LuCoIn4 (P2/m)

The starting structure is that of LuNiSn4 (Cmmm), with Ni replaced by Co, and Sn replaced by In.

VASP relaxed the atoms and the lattice in PBE, with PBE PAW potentials (Co, In_d, Lu_3), a 520 eV cutoff, Gaussian smearing of 0.1 eV and 4×4×2 k-points along the computed cell's own vectors. The spins are collinear and spin–orbit coupling is left out, so no moment has an orbital part. An atom's moment is the part within a sphere round it, so the atoms' moments needn't add up to the cell's. In a test, such moments on V to Ni lay typically 0.2 to 0.4 μB from measured ordered moments. In a test, a search of spin orders like the one below ended with antiparallel spins for three in four known antiferromagnets, and with parallel ones for seven in eight ferromagnets.

Computing times, on virtual CPUs of a shared Intel Xeon server
Method | k-points | Work | Runs | Total CPU time
PBE (VASP) | 4×4×2 | 1 cell of 24 atoms, relaxed | 9 | 42 h
A total includes any relaxation, mostly from another method's geometry, and further runs for band edges, spin states, other properties or references, whose cells and meshes can differ.

The PBE formation energy is against the pure elements, each relaxed by the same method, and has no fitted corrections. In a test on known compounds, such values lay typically 0.05 eV per atom from measured enthalpies, and over 0.18 in one case of ten. It doesn't show whether the crystal is stable against other compounds.

The crystal is monoclinic (P2/m). Its 24-atom cell in fractional coordinates:
a, b, c = 6.277, 6.277, 14.065 Å; α, β, γ = 83.98°, 83.98°, 90.7°
Co 0.7259 0.2259 0.1007
Co 0.2741 0.7741 0.8993
Co 0.2259 0.7259 0.1007
Co 0.7741 0.2741 0.8993
In 0.5 0 0
In 0 0 0
In 0.6445 0.1445 0.4196
In 0.3555 0.8555 0.5804
In 0.4456 0.9456 0.2256
In 0.5544 0.0544 0.7744
In 0.946 0.946 0.2199
In 0.554 0.554 0.7801
In 0 0.5 0
In 0.5 0.5 0
In 0.1445 0.6445 0.4196
In 0.8555 0.3555 0.5804
In 0.9456 0.4456 0.2256
In 0.0544 0.5544 0.7744
In 0.446 0.446 0.2199
In 0.054 0.054 0.7801
Lu 0.8508 0.8508 0.5978
Lu 0.6492 0.6492 0.4022
Lu 0.3508 0.3508 0.5978
Lu 0.1492 0.1492 0.4022

Spin moments in μB, in the same order of atoms:
PBE: 0.69 0.69 −0.69 −0.69 0.00 0.00 −0.01 −0.01 0.00 0.00 0.00 0.00 0.00 0.00 0.01 0.01 0.00 0.00 0.00 0.00 0.00 0.00 0.00 0.00

Net spin moment of the 24-atom cell: PBE gives 0.00 μB
Formation energy: PBE gives −0.095 eV/atom
Volume: PBE gives 22.83 Å³ per atom

In PBE the state given has antiparallel spins that cancel, and no gap or one of under 0.1 eV. Its spins started with sizes of 2.5 μB on Co. The cell was doubled to hold this order. The crystal was first relaxed from a start with parallel spins, and two other patterns of signs were then tried at that geometry. The lower lay 8 meV per atom of Co below the first state, so it was relaxed in its turn and is the one given. The first had no atom with a moment of 0.1 μB or more, with a net moment of 0.05 μB for this cell. So small a difference leaves the true order open. The relaxation kept the symmetry of the atoms and their starting spins. Any distortions of under 0.02 Å were then averaged out. The crystal started in the space group Cmmm and ended in P2/m. That change may belong to this one state at 0 K, and need not be seen in a sample.